Relaxed structures: CoZrF6

In CoZrF6, every Zr atom was replaced by Ti, Sn or Hf. Each began in the structure of CoZrF6, and the atoms and the lattice relaxed within its symmetry.

CoZrF6 (Fm-3m), spin-polarized, relaxed in LDA (VASP):
{"group": "Fm-3m", "cell": {"a": 7.916}, "sites": [["Co", "4a", 0, 0, 0], ["F", "24e", 0, 0, 0.2479], ["Zr", "4b", 0, 0, 0.5]]}

CoZrF6 (Fm-3m), spin-polarized, relaxed in r2SCAN+rVV10 (our DFT code):
{"group": "Fm-3m", "cell": {"a": 8.029}, "sites": [["Co", "4a", 0, 0, 0], ["F", "24e", 0, 0, 0.2497], ["Zr", "4b", 0, 0, 0.5]]}

CoTiF6 (Fm-3m), spin-polarized, not the ground state, relaxed in r2SCAN (our DFT code):
{"group": "Fm-3m", "cell": {"a": 7.732}, "sites": [["Co", "4a", 0, 0, 0], ["F", "24e", 0, 0, 0.2577], ["Ti", "4b", 0, 0, 0.5]]}

CoTiF6 (Fm-3m), spin-polarized, not the ground state, relaxed in r2SCAN+rVV10 (our DFT code):
{"group": "Fm-3m", "cell": {"a": 7.712}, "sites": [["Co", "4a", 0, 0, 0], ["F", "24e", 0, 0, 0.2574], ["Ti", "4b", 0, 0, 0.5]]}

CoSnF6 (Fm-3m), spin-polarized, unstable to distortion according to a learned potential, relaxed in PBEsol (our DFT code):
{"group": "Fm-3m", "cell": {"a": 7.963}, "sites": [["Co", "4a", 0, 0, 0], ["F", "24e", 0, 0, 0.2517], ["Sn", "4b", 0, 0, 0.5]]}

CoSnF6 (Fm-3m), spin-polarized, unstable to distortion according to a learned potential, relaxed in r2SCAN+rVV10 (our DFT code):
{"group": "Fm-3m", "cell": {"a": 7.941}, "sites": [["Co", "4a", 0, 0, 0], ["F", "24e", 0, 0, 0.2526], ["Sn", "4b", 0, 0, 0.5]]}

CoHfF6 (Fm-3m), spin-polarized, relaxed in LDA (VASP):
{"group": "Fm-3m", "cell": {"a": 7.876}, "sites": [["Co", "4a", 0, 0, 0], ["F", "24e", 0, 0, 0.2495], ["Hf", "4b", 0, 0, 0.5]]}

CoTiF6 (Fm-3m), held on the lattice of CoZrF6, spin-polarized, relaxed in r2SCAN (our DFT code):
{"group": "Fm-3m", "cell": {"a": 8.05}, "sites": [["Co", "4a", 0, 0, 0], ["F", "24e", 0, 0, 0.2628], ["Ti", "4b", 0, 0, 0.5]]}

CoTiF6 (Fm-3m), held on the lattice of CoZrF6, spin-polarized, relaxed in PBEsol (our DFT code):
{"group": "Fm-3m", "cell": {"a": 8.024}, "sites": [["Co", "4a", 0, 0, 0], ["F", "24e", 0, 0, 0.262], ["Ti", "4b", 0, 0, 0.5]]}

CoTiF6 (Fm-3m), held on the lattice of CoZrF6, spin-polarized, relaxed in r2SCAN+rVV10 (our DFT code):
{"group": "Fm-3m", "cell": {"a": 8.03}, "sites": [["Co", "4a", 0, 0, 0], ["F", "24e", 0, 0, 0.2624], ["Ti", "4b", 0, 0, 0.5]]}
